Relaxed structures: SrZn2P2

One point defect at a time was put into SrZn2P2: Zn vacancy; Zn interstitial. The perfect cell has 30 atoms. Its lattice was held, and the atoms relaxed.

SrZn2P2 (P-3m1), relaxed in BEEF-vdW (VASP):
{"group": "P-3m1", "cell": {"a": 4.132, "c": 7.144}, "sites": [["P", "2d", "1/3", "2/3", 0.2732], ["Sr", "1a", 0, 0, 0], ["Zn", "2d", "1/3", "2/3", 0.6296]]}

A neutral Zn vacancy in SrZn2P2 (P-3m1), 30-atom cell, relaxed in r2SCAN (VASP):
{"group": "P31m", "cell": {"a": 7.065, "c": 14.212}, "sites": [["P", "1a", 0, 0, 0.3651], ["P", "1a", 0, 0, 0.8617], ["P", "2b", "1/3", "2/3", 0.3598], ["P", "2b", "1/3", "2/3", 0.8638], ["P", "3c", 0, 0.6605, 0.1394], ["P", "3c", 0, 0.6661, 0.6392], ["Sr", "3c", 0, 0.3278, 0.0036], ["Sr", "3c", 0, 0.3336, 0.4984], ["Zn", "1a", 0, 0, 0.6851], ["Zn", "2b", "1/3", "2/3", 0.1849], ["Zn", "2b", "1/3", "2/3", 0.6872], ["Zn", "3c", 0, 0.6657, 0.8157], ["Zn", "3c", 0, 0.6811, 0.3075]]}

A neutral Zn vacancy in SrZn2P2 (P-3m1), 30-atom cell, relaxed in PBEsol (GPAW):
{"group": "P31m", "cell": {"a": 7.009, "c": 14.049}, "sites": [["P", "1a", 0, 0, 0.3654], ["P", "1a", 0, 0, 0.8626], ["P", "2b", "1/3", "2/3", 0.3605], ["P", "2b", "1/3", "2/3", 0.8643], ["P", "3c", 0, 0.6645, 0.1392], ["P", "3c", 0, 0.6663, 0.6382], ["Sr", "3c", 0, 0.3292, 0.0033], ["Sr", "3c", 0, 0.3334, 0.4983], ["Zn", "1a", 0, 0, 0.6855], ["Zn", "2b", "1/3", "2/3", 0.1845], ["Zn", "2b", "1/3", "2/3", 0.6865], ["Zn", "3c", 0, 0.6657, 0.8154], ["Zn", "3c", 0, 0.679, 0.3088]]}

A neutral Zn vacancy in SrZn2P2 (P-3m1), 30-atom cell, relaxed in BEEF-vdW (VASP):
{"group": "P31m", "cell": {"a": 7.157, "c": 14.289}, "sites": [["P", "1a", 0, 0, 0.3676], ["P", "1a", 0, 0, 0.8632], ["P", "2b", "1/3", "2/3", 0.3612], ["P", "2b", "1/3", "2/3", 0.8649], ["P", "3c", 0, 0.6612, 0.1382], ["P", "3c", 0, 0.6663, 0.6377], ["Sr", "3c", 0, 0.3281, 0.0041], ["Sr", "3c", 0, 0.3338, 0.4981], ["Zn", "1a", 0, 0, 0.6854], ["Zn", "2b", "1/3", "2/3", 0.185], ["Zn", "2b", "1/3", "2/3", 0.6864], ["Zn", "3c", 0, 0.6654, 0.8155], ["Zn", "3c", 0, 0.6825, 0.3076]]}

A neutral Zn interstitial in SrZn2P2 (P-3m1), 30-atom cell, relaxed in r2SCAN (VASP):
{"group": "P-31m", "cell": {"a": 7.065, "c": 14.212}, "sites": [["P", "6k", 0, 0.3286, 0.8893], ["P", "6k", 0, 0.3335, 0.3887], ["Sr", "2e", 0, 0, 0.2531], ["Sr", "4h", "1/3", "2/3", 0.2523], ["Zn", "1a", 0, 0, 0], ["Zn", "6k", 0, 0.3334, 0.5653], ["Zn", "6k", 0, 0.3466, 0.0705]]}

A neutral Zn interstitial in SrZn2P2 (P-3m1), 30-atom cell, relaxed in BEEF-vdW (VASP):
{"group": "P-31m", "cell": {"a": 7.157, "c": 14.289}, "sites": [["P", "6k", 0, 0.329, 0.8875], ["P", "6k", 0, 0.3335, 0.3873], ["Sr", "2e", 0, 0, 0.2531], ["Sr", "4h", "1/3", "2/3", 0.2529], ["Zn", "1a", 0, 0, 0], ["Zn", "6k", 0, 0.3332, 0.5649], ["Zn", "6k", 0, 0.347, 0.0707]]}
